Relaxed structures: Sn4Si7C

In Sn4Si7C, every Sn atom was replaced by Ge or Pb. Each began in the structure of Sn4Si7C, and the atoms and the lattice relaxed within its symmetry.

Sn4Si7C (P3m1), unstable to distortion according to a learned potential, relaxed in PBEsol:
{"group": "P3m1", "cell": {"a": 3.998, "c": 19.861}, "sites": [["C", "1b", "1/3", "2/3", 0.2884], ["Si", "1a", 0, 0, 0.2661], ["Si", "1a", 0, 0, 0.6308], ["Si", "1a", 0, 0, 0.7486], ["Si", "1b", "1/3", "2/3", 0.7849], ["Si", "1c", "2/3", "1/3", 0.0836], ["Si", "1c", "2/3", "1/3", 0.4508], ["Si", "1c", "2/3", "1/3", 0.9669], ["Sn", "1a", 0, 0, 0.1357], ["Sn", "1b", "1/3", "2/3", 0.399], ["Sn", "1b", "1/3", "2/3", 0.9155], ["Sn", "1c", "2/3", "1/3", 0.5797]]}

Sn4Si7C (P3m1), unstable to distortion according to a learned potential, relaxed in r2SCAN+SOC:
{"group": "P3m1", "cell": {"a": 4.025, "c": 19.857}, "sites": [["C", "1b", "1/3", "2/3", 0.2894], ["Si", "1a", 0, 0, 0.2648], ["Si", "1a", 0, 0, 0.6305], ["Si", "1a", 0, 0, 0.7486], ["Si", "1b", "1/3", "2/3", 0.785], ["Si", "1c", "2/3", "1/3", 0.0835], ["Si", "1c", "2/3", "1/3", 0.4508], ["Si", "1c", "2/3", "1/3", 0.9664], ["Sn", "1a", 0, 0, 0.1341], ["Sn", "1b", "1/3", "2/3", 0.4004], ["Sn", "1b", "1/3", "2/3", 0.9161], ["Sn", "1c", "2/3", "1/3", 0.5804]]}

Sn4Si7C (P3m1), unstable to distortion according to a learned potential, relaxed in HSE06:
{"group": "P3m1", "cell": {"a": 4.016, "c": 19.841}, "sites": [["C", "1b", "1/3", "2/3", 0.2895], ["Si", "1a", 0, 0, 0.265], ["Si", "1a", 0, 0, 0.6305], ["Si", "1a", 0, 0, 0.7486], ["Si", "1b", "1/3", "2/3", 0.7851], ["Si", "1c", "2/3", "1/3", 0.0836], ["Si", "1c", "2/3", "1/3", 0.4508], ["Si", "1c", "2/3", "1/3", 0.9665], ["Sn", "1a", 0, 0, 0.1343], ["Sn", "1b", "1/3", "2/3", 0.4], ["Sn", "1b", "1/3", "2/3", 0.916], ["Sn", "1c", "2/3", "1/3", 0.5802]]}

Ge4Si7C (P3m1), relaxed in PBEsol:
{"group": "P3m1", "cell": {"a": 3.78, "c": 18.648}, "sites": [["C", "1b", "1/3", "2/3", 0.2923], ["Ge", "1a", 0, 0, 0.1366], ["Ge", "1b", "1/3", "2/3", 0.4001], ["Ge", "1b", "1/3", "2/3", 0.919], ["Ge", "1c", "2/3", "1/3", 0.5751], ["Si", "1a", 0, 0, 0.2643], ["Si", "1a", 0, 0, 0.6216], ["Si", "1a", 0, 0, 0.7473], ["Si", "1b", "1/3", "2/3", 0.7906], ["Si", "1c", "2/3", "1/3", 0.0906], ["Si", "1c", "2/3", "1/3", 0.4473], ["Si", "1c", "2/3", "1/3", 0.9652]]}

Ge4Si7C (P3m1), relaxed in r2SCAN+SOC:
{"group": "P3m1", "cell": {"a": 3.789, "c": 18.655}, "sites": [["C", "1b", "1/3", "2/3", 0.2929], ["Ge", "1a", 0, 0, 0.136], ["Ge", "1b", "1/3", "2/3", 0.401], ["Ge", "1b", "1/3", "2/3", 0.919], ["Ge", "1c", "2/3", "1/3", 0.5755], ["Si", "1a", 0, 0, 0.2637], ["Si", "1a", 0, 0, 0.6214], ["Si", "1a", 0, 0, 0.7473], ["Si", "1b", "1/3", "2/3", 0.7905], ["Si", "1c", "2/3", "1/3", 0.0904], ["Si", "1c", "2/3", "1/3", 0.4475], ["Si", "1c", "2/3", "1/3", 0.9648]]}

Ge4Si7C (P3m1), relaxed in HSE06:
{"group": "P3m1", "cell": {"a": 3.787, "c": 18.668}, "sites": [["C", "1b", "1/3", "2/3", 0.2929], ["Ge", "1a", 0, 0, 0.1362], ["Ge", "1b", "1/3", "2/3", 0.4006], ["Ge", "1b", "1/3", "2/3", 0.9189], ["Ge", "1c", "2/3", "1/3", 0.5754], ["Si", "1a", 0, 0, 0.264], ["Si", "1a", 0, 0, 0.6216], ["Si", "1a", 0, 0, 0.7473], ["Si", "1b", "1/3", "2/3", 0.7904], ["Si", "1c", "2/3", "1/3", 0.0904], ["Si", "1c", "2/3", "1/3", 0.4474], ["Si", "1c", "2/3", "1/3", 0.9649]]}

Pb4Si7C (P3m1), unstable to distortion according to a learned potential, relaxed in PBEsol:
{"group": "P3m1", "cell": {"a": 4.064, "c": 20.418}, "sites": [["C", "1b", "1/3", "2/3", 0.2852], ["Pb", "1a", 0, 0, 0.1363], ["Pb", "1b", "1/3", "2/3", 0.398], ["Pb", "1b", "1/3", "2/3", 0.9141], ["Pb", "1c", "2/3", "1/3", 0.5813], ["Si", "1a", 0, 0, 0.2671], ["Si", "1a", 0, 0, 0.6346], ["Si", "1a", 0, 0, 0.7491], ["Si", "1b", "1/3", "2/3", 0.7831], ["Si", "1c", "2/3", "1/3", 0.0806], ["Si", "1c", "2/3", "1/3", 0.4527], ["Si", "1c", "2/3", "1/3", 0.968]]}

Pb4Si7C (P3m1), unstable to distortion according to a learned potential, relaxed in r2SCAN+SOC:
{"group": "P3m1", "cell": {"a": 4.086, "c": 20.333}, "sites": [["C", "1b", "1/3", "2/3", 0.286], ["Pb", "1a", 0, 0, 0.1346], ["Pb", "1b", "1/3", "2/3", 0.3999], ["Pb", "1b", "1/3", "2/3", 0.915], ["Pb", "1c", "2/3", "1/3", 0.5818], ["Si", "1a", 0, 0, 0.2655], ["Si", "1a", 0, 0, 0.6339], ["Si", "1a", 0, 0, 0.7491], ["Si", "1b", "1/3", "2/3", 0.7835], ["Si", "1c", "2/3", "1/3", 0.0808], ["Si", "1c", "2/3", "1/3", 0.4525], ["Si", "1c", "2/3", "1/3", 0.9674]]}

Pb4Si7C (P3m1), unstable to distortion according to a learned potential, relaxed in HSE06:
{"group": "P3m1", "cell": {"a": 4.084, "c": 20.304}, "sites": [["C", "1b", "1/3", "2/3", 0.2872], ["Pb", "1a", 0, 0, 0.1345], ["Pb", "1b", "1/3", "2/3", 0.4004], ["Pb", "1b", "1/3", "2/3", 0.9146], ["Pb", "1c", "2/3", "1/3", 0.5818], ["Si", "1a", 0, 0, 0.2656], ["Si", "1a", 0, 0, 0.6334], ["Si", "1a", 0, 0, 0.7488], ["Si", "1b", "1/3", "2/3", 0.7833], ["Si", "1c", "2/3", "1/3", 0.0808], ["Si", "1c", "2/3", "1/3", 0.4524], ["Si", "1c", "2/3", "1/3", 0.9671]]}

Ge4Si7C (P3m1), held on the lattice of Sn4Si7C, relaxed in r2SCAN:
{"group": "P3m1", "cell": {"a": 4.026, "c": 19.863}, "sites": [["C", "1b", "1/3", "2/3", 0.2967], ["Ge", "1a", 0, 0, 0.1346], ["Ge", "1b", "1/3", "2/3", 0.4012], ["Ge", "1b", "1/3", "2/3", 0.9193], ["Ge", "1c", "2/3", "1/3", 0.5759], ["Si", "1a", 0, 0, 0.2639], ["Si", "1a", 0, 0, 0.6211], ["Si", "1a", 0, 0, 0.7471], ["Si", "1b", "1/3", "2/3", 0.7894], ["Si", "1c", "2/3", "1/3", 0.0899], ["Si", "1c", "2/3", "1/3", 0.4469], ["Si", "1c", "2/3", "1/3", 0.9641]]}

Ge4Si7C (P3m1), held on the lattice of Sn4Si7C, relaxed in PBEsol:
{"group": "P3m1", "cell": {"a": 3.998, "c": 19.861}, "sites": [["C", "1b", "1/3", "2/3", 0.2959], ["Ge", "1a", 0, 0, 0.1354], ["Ge", "1b", "1/3", "2/3", 0.4001], ["Ge", "1b", "1/3", "2/3", 0.9192], ["Ge", "1c", "2/3", "1/3", 0.5755], ["Si", "1a", 0, 0, 0.2647], ["Si", "1a", 0, 0, 0.6212], ["Si", "1a", 0, 0, 0.747], ["Si", "1b", "1/3", "2/3", 0.7896], ["Si", "1c", "2/3", "1/3", 0.0901], ["Si", "1c", "2/3", "1/3", 0.4468], ["Si", "1c", "2/3", "1/3", 0.9646]]}

Ge4Si7C (P3m1), held on the lattice of Sn4Si7C, relaxed in r2SCAN+SOC:
{"group": "P3m1", "cell": {"a": 4.025, "c": 19.856}, "sites": [["C", "1b", "1/3", "2/3", 0.2966], ["Ge", "1a", 0, 0, 0.1346], ["Ge", "1b", "1/3", "2/3", 0.4012], ["Ge", "1b", "1/3", "2/3", 0.9193], ["Ge", "1c", "2/3", "1/3", 0.5759], ["Si", "1a", 0, 0, 0.2639], ["Si", "1a", 0, 0, 0.6211], ["Si", "1a", 0, 0, 0.7471], ["Si", "1b", "1/3", "2/3", 0.7894], ["Si", "1c", "2/3", "1/3", 0.0899], ["Si", "1c", "2/3", "1/3", 0.4469], ["Si", "1c", "2/3", "1/3", 0.9641]]}

Ge4Si7C (P3m1), held on the lattice of Sn4Si7C, relaxed in HSE06:
{"group": "P3m1", "cell": {"a": 4.016, "c": 19.84}, "sites": [["C", "1b", "1/3", "2/3", 0.2966], ["Ge", "1a", 0, 0, 0.1347], ["Ge", "1b", "1/3", "2/3", 0.4011], ["Ge", "1b", "1/3", "2/3", 0.9192], ["Ge", "1c", "2/3", "1/3", 0.5759], ["Si", "1a", 0, 0, 0.264], ["Si", "1a", 0, 0, 0.6211], ["Si", "1a", 0, 0, 0.747], ["Si", "1b", "1/3", "2/3", 0.7894], ["Si", "1c", "2/3", "1/3", 0.0899], ["Si", "1c", "2/3", "1/3", 0.4468], ["Si", "1c", "2/3", "1/3", 0.9642]]}
